Relaxed structures: Mg3Ag2Al7

One point defect at a time was put into Mg3Ag2Al7: Mg vacancy (20-fold site); Al-on-Ag antisite. The perfect cell has 48 atoms. Its lattice was held, and the atoms relaxed.

Mg3Ag2Al7 (R-3m), relaxed in r2SCAN:
{"group": "R-3m", "cell": {"a": 5.426, "c": 25.86}, "sites": [["Ag", "6c", 0, 0, 0.3347], ["Al", "3b", 0, 0, 0.5], ["Al", "18h", 0.0055, 0.5028, 0.915], ["Mg", "3a", 0, 0, 0], ["Mg", "6c", 0, 0, 0.1429]]}

A neutral Mg vacancy (20-fold site) in Mg3Ag2Al7 (R-3m), 48-atom cell, relaxed in r2SCAN:
{"group": "R-3m", "cell": {"a": 10.853, "c": 25.86}, "sites": [["Ag", "6c", 0, 0, 0.3347], ["Ag", "18h", 0.0028, 0.5014, 0.3345], ["Al", "3b", 0, 0, 0.5], ["Al", "9d", 0, 0.5, 0.5], ["Al", "18h", 0.0819, 0.1638, 0.7516], ["Al", "18h", 0.0846, 0.1693, 0.5816], ["Al", "36i", 0.0025, 0.2516, 0.0844], ["Mg", "6c", 0, 0, 0.1425], ["Mg", "9e", 0, 0.5, 0], ["Mg", "18h", 0.0003, 0.5002, 0.8569]]}

A neutral Mg vacancy (20-fold site) in Mg3Ag2Al7 (R-3m), 48-atom cell, relaxed in PBEsol:
{"group": "R-3m", "cell": {"a": 10.863, "c": 25.789}, "sites": [["Ag", "6c", 0, 0, 0.3348], ["Ag", "18h", 0.0048, 0.5024, 0.3346], ["Al", "3b", 0, 0, 0.5], ["Al", "9d", 0, 0.5, 0.5], ["Al", "18h", 0.0817, 0.1634, 0.7516], ["Al", "18h", 0.0847, 0.1695, 0.5817], ["Al", "36i", 0.0024, 0.2513, 0.0838], ["Mg", "6c", 0, 0, 0.1414], ["Mg", "9e", 0, 0.5, 0], ["Mg", "18h", 0.0003, 0.5001, 0.8574]]}
